Ba6IrO (P-31m)

The starting structure is a calculated one from the Alexandria database (agm005813763).

Method
r2SCAN: meta-GGA DFT (our DFT code), gave the structure
HSE06: hybrid DFT (our DFT code), relaxed for itself
PBEsol: plane-wave DFT (our DFT code), relaxed for itself
SevenNet-l3i5: machine-learned potential, relaxed for itself

Computing times, on virtual CPUs of a shared AMD EPYC server
Method | k-points | One run
r2SCAN (our DFT code) | 6×6×5 | 79 s on 1 CPU
PBEsol (our DFT code) | 6×6×5 | 48 s on 1 CPU
r2SCAN+rVV10 (our DFT code) | 6×6×5 | 30 s on 6 CPUs
HSE06 (our DFT code) | 5×5×4 | 37 s on 6 CPUs
SevenNet-l3i5 | n/a | under 1 s on 1 CPU
One run is the wall time to compute the 8-atom cell from scratch, at fixed geometry with those k-points, plus any analysis of its bands, orbitals and charges, which differs between methods.

HSE06 tends to make a metal's bands too wide and its moments too large, so a GGA is often nearer to measurement. The density of states is a broadened average over interpolated bands, and can be 20% or more from the value at the Fermi level itself.

Structure
data_Ba6IrO
_symmetry_space_group_name_H-M 'P-31m'
_symmetry_Int_Tables_number 162
_cell_length_a 7.76
_cell_length_b 7.76
_cell_length_c 7.417
_cell_angle_alpha 90
_cell_angle_beta 90
_cell_angle_gamma 120
loop_
_atom_site_label
_atom_site_fract_x
_atom_site_fract_y
_atom_site_fract_z
O1 0 0 0.5
Ba1 0 0.2867 0.2663
Ir1 0 0 0

Properties
Property | r2SCAN | HSE06 | PBEsol | SevenNet-l3i5
Formation energy (eV/atom) | −0.739 | −0.675 | −0.663 | −0.754
Volume per atom (Å³) | 48.35 | 48.47 | 44.49 | 52.58
Bulk modulus (GPa) | 12 | 13 | 13 | n/a
Density of states at E_F (states/eV per atom) | 0.81 | 0.67 | 0.93 | n/a
Shear modulus (GPa) | 4 | 4 | 5 | n/a
Debye temperature from elasticity (K) | 92 | 90 | 99 | n/a
Highest phonon at Γ (cm⁻¹) | n/a | 187 | 197 | 211

It has no band gap in r2SCAN. It has none in HSE06 either. Local-orbital LDA in the program SIESTA disagrees on the volume per atom, giving 39.63 Å³.

Stability
At 0 K, PBEsol finds no imaginary vibration at the zone centre, though HSE06 finds a vibration that is very soft or unstable.